Relaxed structures: MgHg4STe4

Biaxial strain was applied to MgHg4STe4 in the (001) plane. Positive strain is tensile. Indices refer to the conventional cell of the ordered crystal (I-4m2). The atoms and the rest of the lattice relaxed, so that the only stress is the imposed one.

MgHg4STe4 (I-4m2), relaxed in r2SCAN (our DFT code):
{"group": "I-4m2", "cell": {"a": 4.568, "c": 31.732}, "sites": [["Hg", "4e", 0, 0, 0.1038], ["Hg", "4e", 0, 0, 0.2915], ["Mg", "2b", 0, 0, 0.5], ["S", "2c", 0, 0.5, 0.25], ["Te", "4f", 0, 0.5, 0.0505], ["Te", "4f", 0, 0.5, 0.6563]]}

MgHg4STe4 (I-4m2), relaxed in N12 (VASP):
{"group": "I-4m2", "cell": {"a": 4.551, "c": 31.736}, "sites": [["Hg", "4e", 0, 0, 0.1033], ["Hg", "4e", 0, 0, 0.292], ["Mg", "2b", 0, 0, 0.5], ["S", "2c", 0, 0.5, 0.25], ["Te", "4f", 0, 0.5, 0.0499], ["Te", "4f", 0, 0.5, 0.6558]]}

MgHg4STe4 (I-4m2), relaxed in r2SCAN+D4 (our DFT code):
{"group": "I-4m2", "cell": {"a": 4.551, "c": 31.568}, "sites": [["Hg", "4e", 0, 0, 0.1038], ["Hg", "4e", 0, 0, 0.2913], ["Mg", "2b", 0, 0, 0.5], ["S", "2c", 0, 0.5, 0.25], ["Te", "4f", 0, 0.5, 0.0504], ["Te", "4f", 0, 0.5, 0.6564]]}

MgHg4STe4 (I-4m2), -1.5% biaxial strain in the (001) plane, relaxed in r2SCAN (our DFT code):
{"group": "I-4m2", "cell": {"a": 4.5, "c": 32.414}, "sites": [["Hg", "4e", 0, 0, 0.1036], ["Hg", "4e", 0, 0, 0.2917], ["Mg", "2b", 0, 0, 0.5], ["S", "2c", 0, 0.5, 0.25], ["Te", "4f", 0, 0.5, 0.0504], ["Te", "4f", 0, 0.5, 0.656]]}

MgHg4STe4 (I-4m2), -1.5% biaxial strain in the (001) plane, relaxed in PBEsol (our DFT code):
{"group": "I-4m2", "cell": {"a": 4.458, "c": 32.205}, "sites": [["Hg", "4e", 0, 0, 0.1039], ["Hg", "4e", 0, 0, 0.2915], ["Mg", "2b", 0, 0, 0.5], ["S", "2c", 0, 0.5, 0.25], ["Te", "4f", 0, 0.5, 0.0511], ["Te", "4f", 0, 0.5, 0.6562]]}

MgHg4STe4 (I-4m2), -1.5% biaxial strain in the (001) plane, relaxed in N12 (VASP):
{"group": "I-4m2", "cell": {"a": 4.482, "c": 32.38}, "sites": [["Hg", "4e", 0, 0, 0.1031], ["Hg", "4e", 0, 0, 0.2921], ["Mg", "2b", 0, 0, 0.5], ["S", "2c", 0, 0.5, 0.25], ["Te", "4f", 0, 0.5, 0.0499], ["Te", "4f", 0, 0.5, 0.6556]]}

MgHg4STe4 (I-4m2), -1.5% biaxial strain in the (001) plane, relaxed in r2SCAN+D4 (our DFT code):
{"group": "I-4m2", "cell": {"a": 4.483, "c": 32.263}, "sites": [["Hg", "4e", 0, 0, 0.1036], ["Hg", "4e", 0, 0, 0.2916], ["Mg", "2b", 0, 0, 0.5], ["S", "2c", 0, 0.5, 0.25], ["Te", "4f", 0, 0.5, 0.0504], ["Te", "4f", 0, 0.5, 0.6561]]}

MgHg4STe4 (I-4m2), -1.5% biaxial strain in the (001) plane, relaxed in HSE06 (our DFT code):
{"group": "I-4m2", "cell": {"a": 4.482, "c": 32.518}, "sites": [["Hg", "4e", 0, 0, 0.1035], ["Hg", "4e", 0, 0, 0.292], ["Mg", "2b", 0, 0, 0.5], ["S", "2c", 0, 0.5, 0.25], ["Te", "4f", 0, 0.5, 0.0506], ["Te", "4f", 0, 0.5, 0.6558]]}

MgHg4STe4 (I-4m2), -0.75% biaxial strain in the (001) plane, relaxed in r2SCAN (our DFT code):
{"group": "I-4m2", "cell": {"a": 4.534, "c": 32.075}, "sites": [["Hg", "4e", 0, 0, 0.1037], ["Hg", "4e", 0, 0, 0.2916], ["Mg", "2b", 0, 0, 0.5], ["S", "2c", 0, 0.5, 0.25], ["Te", "4f", 0, 0.5, 0.0504], ["Te", "4f", 0, 0.5, 0.6562]]}

MgHg4STe4 (I-4m2), -0.75% biaxial strain in the (001) plane, relaxed in PBEsol (our DFT code):
{"group": "I-4m2", "cell": {"a": 4.492, "c": 31.868}, "sites": [["Hg", "4e", 0, 0, 0.104], ["Hg", "4e", 0, 0, 0.2914], ["Mg", "2b", 0, 0, 0.5], ["S", "2c", 0, 0.5, 0.25], ["Te", "4f", 0, 0.5, 0.0511], ["Te", "4f", 0, 0.5, 0.6563]]}

MgHg4STe4 (I-4m2), -0.75% biaxial strain in the (001) plane, relaxed in N12 (VASP):
{"group": "I-4m2", "cell": {"a": 4.517, "c": 32.058}, "sites": [["Hg", "4e", 0, 0, 0.1032], ["Hg", "4e", 0, 0, 0.2921], ["Mg", "2b", 0, 0, 0.5], ["S", "2c", 0, 0.5, 0.25], ["Te", "4f", 0, 0.5, 0.0499], ["Te", "4f", 0, 0.5, 0.6557]]}

MgHg4STe4 (I-4m2), -0.75% biaxial strain in the (001) plane, relaxed in r2SCAN+D4 (our DFT code):
{"group": "I-4m2", "cell": {"a": 4.517, "c": 31.918}, "sites": [["Hg", "4e", 0, 0, 0.1037], ["Hg", "4e", 0, 0, 0.2915], ["Mg", "2b", 0, 0, 0.5], ["S", "2c", 0, 0.5, 0.25], ["Te", "4f", 0, 0.5, 0.0504], ["Te", "4f", 0, 0.5, 0.6562]]}

MgHg4STe4 (I-4m2), -0.75% biaxial strain in the (001) plane, relaxed in HSE06 (our DFT code):
{"group": "I-4m2", "cell": {"a": 4.516, "c": 32.197}, "sites": [["Hg", "4e", 0, 0, 0.1036], ["Hg", "4e", 0, 0, 0.2919], ["Mg", "2b", 0, 0, 0.5], ["S", "2c", 0, 0.5, 0.25], ["Te", "4f", 0, 0.5, 0.0506], ["Te", "4f", 0, 0.5, 0.6559]]}

MgHg4STe4 (I-4m2), +0.75% biaxial strain in the (001) plane, relaxed in r2SCAN (our DFT code):
{"group": "I-4m2", "cell": {"a": 4.602, "c": 31.384}, "sites": [["Hg", "4e", 0, 0, 0.1039], ["Hg", "4e", 0, 0, 0.2913], ["Mg", "2b", 0, 0, 0.5], ["S", "2c", 0, 0.5, 0.25], ["Te", "4f", 0, 0.5, 0.0505], ["Te", "4f", 0, 0.5, 0.6565]]}

MgHg4STe4 (I-4m2), +0.75% biaxial strain in the (001) plane, relaxed in PBEsol (our DFT code):
{"group": "I-4m2", "cell": {"a": 4.56, "c": 31.18}, "sites": [["Hg", "4e", 0, 0, 0.1042], ["Hg", "4e", 0, 0, 0.2912], ["Mg", "2b", 0, 0, 0.5], ["S", "2c", 0, 0.5, 0.25], ["Te", "4f", 0, 0.5, 0.0511], ["Te", "4f", 0, 0.5, 0.6566]]}

MgHg4STe4 (I-4m2), +0.75% biaxial strain in the (001) plane, relaxed in N12 (VASP):
{"group": "I-4m2", "cell": {"a": 4.585, "c": 31.408}, "sites": [["Hg", "4e", 0, 0, 0.1033], ["Hg", "4e", 0, 0, 0.2919], ["Mg", "2b", 0, 0, 0.5], ["S", "2c", 0, 0.5, 0.25], ["Te", "4f", 0, 0.5, 0.0499], ["Te", "4f", 0, 0.5, 0.6559]]}

MgHg4STe4 (I-4m2), +0.75% biaxial strain in the (001) plane, relaxed in r2SCAN+D4 (our DFT code):
{"group": "I-4m2", "cell": {"a": 4.585, "c": 31.213}, "sites": [["Hg", "4e", 0, 0, 0.1039], ["Hg", "4e", 0, 0, 0.2912], ["Mg", "2b", 0, 0, 0.5], ["S", "2c", 0, 0.5, 0.25], ["Te", "4f", 0, 0.5, 0.0504], ["Te", "4f", 0, 0.5, 0.6565]]}

MgHg4STe4 (I-4m2), +0.75% biaxial strain in the (001) plane, relaxed in HSE06 (our DFT code):
{"group": "I-4m2", "cell": {"a": 4.585, "c": 31.545}, "sites": [["Hg", "4e", 0, 0, 0.1037], ["Hg", "4e", 0, 0, 0.2918], ["Mg", "2b", 0, 0, 0.5], ["S", "2c", 0, 0.5, 0.25], ["Te", "4f", 0, 0.5, 0.0506], ["Te", "4f", 0, 0.5, 0.6562]]}

MgHg4STe4 (I-4m2), +1.5% biaxial strain in the (001) plane, relaxed in r2SCAN (our DFT code):
{"group": "I-4m2", "cell": {"a": 4.637, "c": 31.031}, "sites": [["Hg", "4e", 0, 0, 0.104], ["Hg", "4e", 0, 0, 0.2912], ["Mg", "2b", 0, 0, 0.5], ["S", "2c", 0, 0.5, 0.25], ["Te", "4f", 0, 0.5, 0.0505], ["Te", "4f", 0, 0.5, 0.6566]]}

MgHg4STe4 (I-4m2), +1.5% biaxial strain in the (001) plane, relaxed in PBEsol (our DFT code):
{"group": "I-4m2", "cell": {"a": 4.594, "c": 30.824}, "sites": [["Hg", "4e", 0, 0, 0.1043], ["Hg", "4e", 0, 0, 0.2911], ["Mg", "2b", 0, 0, 0.5], ["S", "2c", 0, 0.5, 0.25], ["Te", "4f", 0, 0.5, 0.0511], ["Te", "4f", 0, 0.5, 0.6568]]}

MgHg4STe4 (I-4m2), +1.5% biaxial strain in the (001) plane, relaxed in N12 (VASP):
{"group": "I-4m2", "cell": {"a": 4.619, "c": 31.074}, "sites": [["Hg", "4e", 0, 0, 0.1034], ["Hg", "4e", 0, 0, 0.2918], ["Mg", "2b", 0, 0, 0.5], ["S", "2c", 0, 0.5, 0.25], ["Te", "4f", 0, 0.5, 0.0499], ["Te", "4f", 0, 0.5, 0.6561]]}

MgHg4STe4 (I-4m2), +1.5% biaxial strain in the (001) plane, relaxed in r2SCAN+D4 (our DFT code):
{"group": "I-4m2", "cell": {"a": 4.619, "c": 30.852}, "sites": [["Hg", "4e", 0, 0, 0.104], ["Hg", "4e", 0, 0, 0.2911], ["Mg", "2b", 0, 0, 0.5], ["S", "2c", 0, 0.5, 0.25], ["Te", "4f", 0, 0.5, 0.0504], ["Te", "4f", 0, 0.5, 0.6567]]}

MgHg4STe4 (I-4m2), +1.5% biaxial strain in the (001) plane, relaxed in HSE06 (our DFT code):
{"group": "I-4m2", "cell": {"a": 4.619, "c": 31.214}, "sites": [["Hg", "4e", 0, 0, 0.1038], ["Hg", "4e", 0, 0, 0.2917], ["Mg", "2b", 0, 0, 0.5], ["S", "2c", 0, 0.5, 0.25], ["Te", "4f", 0, 0.5, 0.0506], ["Te", "4f", 0, 0.5, 0.6563]]}

MgHg4STe4 (I-4m2), +1.5% biaxial strain in the (001) plane, other dimensions held, relaxed in r2SCAN (our DFT code):
{"group": "I-4m2", "cell": {"a": 4.637, "c": 31.733}, "sites": [["Hg", "4e", 0, 0, 0.1039], ["Hg", "4e", 0, 0, 0.2915], ["Mg", "2b", 0, 0, 0.5], ["S", "2c", 0, 0.5, 0.25], ["Te", "4f", 0, 0.5, 0.0506], ["Te", "4f", 0, 0.5, 0.6564]]}

MgHg4STe4 (I-4m2), +1.5% biaxial strain in the (001) plane, other dimensions held, relaxed in PBEsol (our DFT code):
{"group": "I-4m2", "cell": {"a": 4.594, "c": 31.526}, "sites": [["Hg", "4e", 0, 0, 0.1043], ["Hg", "4e", 0, 0, 0.2914], ["Mg", "2b", 0, 0, 0.5], ["S", "2c", 0, 0.5, 0.25], ["Te", "4f", 0, 0.5, 0.0513], ["Te", "4f", 0, 0.5, 0.6566]]}

MgHg4STe4 (I-4m2), +1.5% biaxial strain in the (001) plane, other dimensions held, relaxed in N12 (VASP):
{"group": "I-4m2", "cell": {"a": 4.619, "c": 31.738}, "sites": [["Hg", "4e", 0, 0, 0.1034], ["Hg", "4e", 0, 0, 0.292], ["Mg", "2b", 0, 0, 0.5], ["S", "2c", 0, 0.5, 0.25], ["Te", "4f", 0, 0.5, 0.05], ["Te", "4f", 0, 0.5, 0.6559]]}

MgHg4STe4 (I-4m2), +1.5% biaxial strain in the (001) plane, other dimensions held, relaxed in r2SCAN+D4 (our DFT code):
{"group": "I-4m2", "cell": {"a": 4.619, "c": 31.568}, "sites": [["Hg", "4e", 0, 0, 0.104], ["Hg", "4e", 0, 0, 0.2914], ["Mg", "2b", 0, 0, 0.5], ["S", "2c", 0, 0.5, 0.25], ["Te", "4f", 0, 0.5, 0.0506], ["Te", "4f", 0, 0.5, 0.6565]]}

MgHg4STe4 (I-4m2), +1.5% biaxial strain in the (001) plane, other dimensions held, relaxed in HSE06 (our DFT code):
{"group": "I-4m2", "cell": {"a": 4.619, "c": 31.872}, "sites": [["Hg", "4e", 0, 0, 0.1038], ["Hg", "4e", 0, 0, 0.2919], ["Mg", "2b", 0, 0, 0.5], ["S", "2c", 0, 0.5, 0.25], ["Te", "4f", 0, 0.5, 0.0508], ["Te", "4f", 0, 0.5, 0.6561]]}
